Computed properties of TaWTe8 (P422)

TaWTe8 was built from TaNbTe8 (P422; itself made from NbTe4 by substitution) by replacing Nb by W.

Method
Structure relaxed by PBE in our DFT code. Relaxed separately: the machine-learned potential SevenNet-0, r2SCAN (our DFT code) and PBEsol (VASP).

Computing times, on virtual CPUs of a shared Intel Xeon (Granite Rapids) server
Method | k-points | One run
PBE (our DFT code) | 5×5×5 | 2.2 min on 1 CPU
PBEsol (VASP) | 5×5×5 | not given
r2SCAN (our DFT code) | 5×5×5 | 78 s on 1 CPU
SevenNet-0 | n/a | under 1 s on 1 CPU
One run is the wall time to compute the 10-atom cell from scratch, at fixed geometry with those k-points, plus any analysis of its bands, orbitals and charges, which differs between methods.

A machine-learned potential finds that this structure, once disturbed, distorts and gains at least 15 meV per atom. The density of states is a broadened average over interpolated bands, and can be 20% or more from the value at the Fermi level itself.

Properties
Property | PBE | SevenNet-0 | r2SCAN | PBEsol
Formation energy (eV/atom) | −0.094 | −0.224 | −0.103 | −0.111
Volume per atom (Å³) | 30.35 | 30.17 | 30.07 | 28.53
Density of states at E_F (states/eV per atom) | 0.38 | n/a | 0.30 | 0.38

It has no band gap in PBE, and the states at the Fermi level are mainly Te p and W d.

Stability
At 0 K, SevenNet-0 finds almost no stiffness against one strain.

Structure
The crystal is tetragonal (P422). Its primitive cell in JSON:
{"lattice_angstrom": [[6.6408, 0.0, 0.0], [0.0, 6.6408, 0.0], [0.0, 0.0, 6.8817]], "species": ["W", "Te", "Te", "Te", "Te", "Te", "Te", "Te", "Te", "Ta"], "fractional": [[0.0, 0.0, 0.0], [0.3168, 0.8604, 0.2446], [0.1396, 0.6832, 0.7554], [0.8604, 0.3168, 0.7554], [0.3168, 0.1396, 0.7554], [0.8604, 0.6832, 0.2446], [0.6832, 0.1396, 0.2446], [0.1396, 0.3168, 0.2446], [0.6832, 0.8604, 0.7554], [0.0, 0.0, 0.5]]}